Relaxed structures: CsRbH4N2

Biaxial strain was applied to CsRbH4N2 in the (001) plane. Positive strain is tensile. Indices refer to the conventional cell of the ordered crystal (Pm). The atoms and the rest of the lattice relaxed, so that the only stress is the imposed one.

CsRbH4N2 (Pm), relaxed in r2SCAN:
{"group": "Pm", "cell": {"a": 5.0, "b": 4.1, "c": 6.576, "beta": 99.15}, "sites": [["Cs", "1a", 0.999, 0, 0.0056], ["H", "2c", 0.1327, 0.1924, 0.5726], ["H", "2c", 0.4575, 0.3071, 0.8379], ["N", "1a", 0.0876, 0, 0.4736], ["N", "1b", 0.5296, 0.5, 0.9293], ["Rb", "1b", 0.5973, 0.5, 0.4068]]}

CsRbH4N2 (Pm), -3% biaxial strain in the (001) plane, relaxed in r2SCAN:
{"group": "Pm", "cell": {"a": 4.85, "b": 3.975, "c": 6.674, "beta": 97.48}, "sites": [["Cs", "1a", 0.0111, 0, 0.0156], ["H", "2c", 0.1199, 0.1979, 0.5773], ["H", "2c", 0.469, 0.3012, 0.8297], ["N", "1a", 0.0908, 0, 0.4785], ["N", "1b", 0.5265, 0.5, 0.9234], ["Rb", "1b", 0.5876, 0.5, 0.4047]]}

CsRbH4N2 (Pm), -3% biaxial strain in the (001) plane, relaxed in PBEsol:
{"group": "Pm", "cell": {"a": 4.811, "b": 3.931, "c": 6.587, "beta": 98.87}, "sites": [["Cs", "1a", 0.0052, 0, 0.0148], ["H", "2c", 0.1314, 0.2021, 0.5803], ["H", "2c", 0.4595, 0.297, 0.8277], ["N", "1a", 0.1, 0, 0.4785], ["N", "1b", 0.515, 0.5, 0.9256], ["Rb", "1b", 0.5916, 0.5, 0.4014]]}

CsRbH4N2 (Pm), -1.5% biaxial strain in the (001) plane, relaxed in r2SCAN:
{"group": "Pm", "cell": {"a": 4.925, "b": 4.037, "c": 6.623, "beta": 98.32}, "sites": [["Cs", "1a", 0.0055, 0, 0.0105], ["H", "2c", 0.1262, 0.1952, 0.5749], ["H", "2c", 0.4635, 0.3042, 0.834], ["N", "1a", 0.0902, 0, 0.4757], ["N", "1b", 0.5273, 0.5, 0.9272], ["Rb", "1b", 0.5915, 0.5, 0.4052]]}

CsRbH4N2 (Pm), -1.5% biaxial strain in the (001) plane, relaxed in PBEsol:
{"group": "Pm", "cell": {"a": 4.887, "b": 3.992, "c": 6.537, "beta": 99.6}, "sites": [["Cs", "1a", 0.0001, 0, 0.0099], ["H", "2c", 0.1361, 0.1993, 0.578], ["H", "2c", 0.4546, 0.2999, 0.8316], ["N", "1a", 0.0985, 0, 0.4758], ["N", "1b", 0.5189, 0.5, 0.9285], ["Rb", "1b", 0.595, 0.5, 0.403]]}

CsRbH4N2 (Pm), +1.5% biaxial strain in the (001) plane, relaxed in r2SCAN:
{"group": "Pm", "cell": {"a": 5.074, "b": 4.16, "c": 6.53, "beta": 99.94}, "sites": [["Cs", "1a", 0.9915, 0, 0.0007], ["H", "2c", 0.1385, 0.1899, 0.5701], ["H", "2c", 0.4512, 0.3097, 0.8419], ["N", "1a", 0.0809, 0, 0.4726], ["N", "1b", 0.5362, 0.5, 0.9286], ["Rb", "1b", 0.6058, 0.5, 0.4102]]}

CsRbH4N2 (Pm), +1.5% biaxial strain in the (001) plane, relaxed in PBEsol:
{"group": "Pm", "cell": {"a": 5.035, "b": 4.114, "c": 6.442, "beta": 101.39}, "sites": [["Cs", "1a", 0.9842, 0, 0.9993], ["H", "2c", 0.1495, 0.1939, 0.5728], ["H", "2c", 0.4409, 0.3055, 0.8401], ["N", "1a", 0.0819, 0, 0.4738], ["N", "1b", 0.5341, 0.5, 0.9273], ["Rb", "1b", 0.6128, 0.5, 0.41]]}

CsRbH4N2 (Pm), +3% biaxial strain in the (001) plane, relaxed in r2SCAN:
{"group": "Pm", "cell": {"a": 5.148, "b": 4.221, "c": 6.49, "beta": 101.03}, "sites": [["Cs", "1a", 0.9814, 0, 0.9946], ["H", "2c", 0.1486, 0.1872, 0.5647], ["H", "2c", 0.4426, 0.3124, 0.8474], ["N", "1a", 0.064, 0, 0.4759], ["N", "1b", 0.5411, 0.5, 0.9265], ["Rb", "1b", 0.6249, 0.5, 0.4151]]}

CsRbH4N2 (Pm), +3% biaxial strain in the (001) plane, relaxed in PBEsol:
{"group": "Pm", "cell": {"a": 5.11, "b": 4.174, "c": 6.391, "beta": 102.69}, "sites": [["Cs", "1a", 0.9676, 0, 0.9911], ["H", "2c", 0.1657, 0.1911, 0.5639], ["H", "2c", 0.4256, 0.3083, 0.8498], ["N", "1a", 0.0628, 0, 0.4806], ["N", "1b", 0.5415, 0.5, 0.9187], ["Rb", "1b", 0.6392, 0.5, 0.4185]]}

CsRbH4N2 (Pm), +3% biaxial strain in the (001) plane, other dimensions held, relaxed in r2SCAN:
{"group": "Pm", "cell": {"a": 5.15, "b": 4.221, "c": 6.583, "beta": 99.42}, "sites": [["Cs", "1a", 0.9872, 0, 0.9974], ["H", "2c", 0.1374, 0.1872, 0.5627], ["H", "2c", 0.4529, 0.3124, 0.8496], ["N", "1a", 0.0644, 0, 0.4717], ["N", "1b", 0.5447, 0.5, 0.9301], ["Rb", "1b", 0.617, 0.5, 0.4126]]}

CsRbH4N2 (Pm), +3% biaxial strain in the (001) plane, other dimensions held, relaxed in PBEsol:
{"group": "Pm", "cell": {"a": 5.11, "b": 4.174, "c": 6.494, "beta": 100.65}, "sites": [["Cs", "1a", 0.9757, 0, 0.995], ["H", "2c", 0.1515, 0.1911, 0.5629], ["H", "2c", 0.4389, 0.3083, 0.8502], ["N", "1a", 0.0627, 0, 0.4749], ["N", "1b", 0.5455, 0.5, 0.9242], ["Rb", "1b", 0.6292, 0.5, 0.4158]]}
